Computed properties of InTi2AlSb4 (R3m)

This crystal was built from InGa2AlSb4 (R3m; itself made from GaSb by substitution) by replacing Ga by Ti.

Method
The geometry is from r2SCAN (our DFT code, 500 eV cutoff) under symmetry constraints. Values from PBEsol (our DFT code) follow a separate relaxation.

Computing times, on virtual CPUs of a shared AMD EPYC server
Method | k-points | One run
r2SCAN (our DFT code) | 10×10×10 | 2.3 min on 6 CPUs
r2SCAN (VASP) | 10×10×10 | not given
PBEsol (our DFT code) | 10×10×10 | 2.8 min on 2 CPUs
r2SCAN+rVV10 (our DFT code) | 10×10×10 | 2.3 min on 2 CPUs
HISS (our DFT code) | 6×6×6 | 2.5 min on 12 CPUs
HSE06 (our DFT code) | 6×6×6 | 1.7 min on 12 CPUs
One run is the wall time to compute the 8-atom cell from scratch, at fixed geometry with those k-points, plus any analysis of its bands, orbitals and charges, which differs between methods.

An atom moved by 1.3 Å as the cell relaxed, so its bonds may not be those that it was built with. The cell's proportions changed by 23% as it relaxed. A machine-learned potential finds that this structure, once disturbed, distorts and gains at least 124 meV per atom. r2SCAN tends to overstate a metal's moments. Bulk InTi2AlSb4 was computed with parallel spins. At its relaxed geometry under PBEsol, one antiparallel start ends within 15 meV per magnetic atom, so the true order is left open. That test may not hold for r2SCAN, which finds much larger moments.

Structure
data_InTi2AlSb4
_symmetry_space_group_name_H-M 'R3m'
_symmetry_Int_Tables_number 160
_cell_length_a 4.575
_cell_length_b 4.575
_cell_length_c 38.064
_cell_angle_alpha 90
_cell_angle_beta 90
_cell_angle_gamma 120
loop_
_atom_site_label
_atom_site_fract_x
_atom_site_fract_y
_atom_site_fract_z
Al1 0 0 0.2567
Ti1 0 0 0.0112
Ti2 0 0 0.7132
In1 0 0 0.4936
Sb1 0 0 0.0787
Sb2 0 0 0.7986
Sb3 0 0 0.569
Sb4 0 0 0.329

Stability
At 0 K, the machine-learned potential SevenNet-0 finds it unstable, with imaginary vibration in a supercell of 32 atoms (down to 34i cm⁻¹).

Properties
Property | r2SCAN | PBEsol
Formation energy (eV/atom) | −0.122 | −0.001
Spin moment per atom (μB) | 0.27 | 0.18
Volume per atom (Å³) | 28.74 | 27.52

It has no band gap in r2SCAN, and the states at the Fermi level are mainly Ti d and Sb p. GAM in the program VASP disagrees on the formation energy, giving 0.315 eV/atom. Local-orbital LDA in the program CP2K has no result, as it failed a test of convergence.